Relaxed structures: Zr2AuAl2

In Zr2AuAl2, one Au atom in 8 was replaced by Pd, Ag or Pt. All runs used one cell of 40 atoms, in which the atoms and the lattice relaxed.

Zr2AuAl2 (P4/mbm), relaxed in r2SCAN+SOC:
{"group": "P4/mbm", "cell": {"a": 6.582, "c": 4.323}, "sites": [["Al", "4h", 0.1377, 0.6377, 0.5], ["Au", "2b", 0, 0, 0.5], ["Zr", "4g", 0.1639, 0.3361, 0]]}

Pd substituting for Au in Zr2AuAl2 (P4/mbm), 1 in 8, relaxed in r2SCAN:
{"group": "I4/m", "cell": {"a": 9.311, "c": 17.297}, "sites": [["Al", "8h", 0.1094, 0.7553, 0], ["Al", "8h", 0.1136, 0.7497, 0.5], ["Al", "16i", 0.1123, 0.75, 0.2505], ["Au", "2b", 0, 0, 0.5], ["Au", "4c", 0, 0.5, 0], ["Au", "4d", 0, 0.5, 0.25], ["Au", "4e", 0, 0, 0.2503], ["Pd", "2a", 0, 0, 0], ["Zr", "16i", 0.0855, 0.2489, 0.1253], ["Zr", "16i", 0.0861, 0.2513, 0.3756]]}

Pd substituting for Au in Zr2AuAl2 (P4/mbm), 1 in 8, relaxed in PBEsol:
{"group": "I4/m", "cell": {"a": 9.272, "c": 17.106}, "sites": [["Al", "8h", 0.1094, 0.7553, 0], ["Al", "8h", 0.1137, 0.7497, 0.5], ["Al", "16i", 0.1124, 0.75, 0.2505], ["Au", "2b", 0, 0, 0.5], ["Au", "4c", 0, 0.5, 0], ["Au", "4d", 0, 0.5, 0.25], ["Au", "4e", 0, 0, 0.2504], ["Pd", "2a", 0, 0, 0], ["Zr", "16i", 0.0854, 0.2488, 0.1254], ["Zr", "16i", 0.0861, 0.2514, 0.3756]]}

Ag substituting for Au in Zr2AuAl2 (P4/mbm), 1 in 8, relaxed in r2SCAN:
{"group": "I4/m", "cell": {"a": 9.334, "c": 17.28}, "sites": [["Ag", "2a", 0, 0, 0], ["Al", "8h", 0.1125, 0.75, 0.5], ["Al", "8h", 0.1126, 0.7494, 0], ["Al", "16i", 0.1124, 0.75, 0.25], ["Au", "2b", 0, 0, 0.5], ["Au", "4c", 0, 0.5, 0], ["Au", "4d", 0, 0.5, 0.25], ["Au", "4e", 0, 0, 0.2494], ["Zr", "16i", 0.086, 0.2498, 0.3751], ["Zr", "16i", 0.0862, 0.2508, 0.125]]}

Ag substituting for Au in Zr2AuAl2 (P4/mbm), 1 in 8, relaxed in PBEsol:
{"group": "I4/m", "cell": {"a": 9.295, "c": 17.094}, "sites": [["Ag", "2a", 0, 0, 0], ["Al", "8h", 0.1124, 0.7498, 0], ["Al", "8h", 0.1125, 0.75, 0.5], ["Al", "16i", 0.1124, 0.75, 0.25], ["Au", "2b", 0, 0, 0.5], ["Au", "4c", 0, 0.5, 0], ["Au", "4d", 0, 0.5, 0.25], ["Au", "4e", 0, 0, 0.2493], ["Zr", "16i", 0.086, 0.2498, 0.3751], ["Zr", "16i", 0.0862, 0.2509, 0.1251]]}

Pt substituting for Au in Zr2AuAl2 (P4/mbm), 1 in 8, relaxed in r2SCAN:
{"group": "I4/m", "cell": {"a": 9.306, "c": 17.291}, "sites": [["Al", "8h", 0.1099, 0.7545, 0], ["Al", "8h", 0.1134, 0.7498, 0.5], ["Al", "16i", 0.1123, 0.7499, 0.2505], ["Au", "2b", 0, 0, 0.5], ["Au", "4c", 0, 0.5, 0], ["Au", "4d", 0, 0.5, 0.25], ["Au", "4e", 0, 0, 0.2511], ["Pt", "2a", 0, 0, 0], ["Zr", "16i", 0.0853, 0.2477, 0.125], ["Zr", "16i", 0.0861, 0.2513, 0.3754]]}

Pt substituting for Au in Zr2AuAl2 (P4/mbm), 1 in 8, relaxed in PBEsol:
{"group": "I4/m", "cell": {"a": 9.269, "c": 17.103}, "sites": [["Al", "8h", 0.11, 0.7542, 0], ["Al", "8h", 0.1134, 0.7498, 0.5], ["Al", "16i", 0.1124, 0.7499, 0.2505], ["Au", "2b", 0, 0, 0.5], ["Au", "4c", 0, 0.5, 0], ["Au", "4d", 0, 0.5, 0.25], ["Au", "4e", 0, 0, 0.2514], ["Pt", "2a", 0, 0, 0], ["Zr", "16i", 0.0852, 0.2476, 0.1251], ["Zr", "16i", 0.086, 0.2513, 0.3754]]}

Pt substituting for Au in Zr2AuAl2 (P4/mbm), 1 in 8, relaxed in r2SCAN+SOC:
{"group": "I4/m", "cell": {"a": 9.293, "c": 17.292}, "sites": [["Al", "8h", 0.1099, 0.7543, 0], ["Al", "8h", 0.1132, 0.7498, 0.5], ["Al", "16i", 0.1122, 0.7499, 0.2504], ["Au", "2b", 0, 0, 0.5], ["Au", "4c", 0, 0.5, 0], ["Au", "4d", 0, 0.5, 0.25], ["Au", "4e", 0, 0, 0.2511], ["Pt", "2a", 0, 0, 0], ["Zr", "16i", 0.0852, 0.2478, 0.125], ["Zr", "16i", 0.086, 0.2512, 0.3754]]}
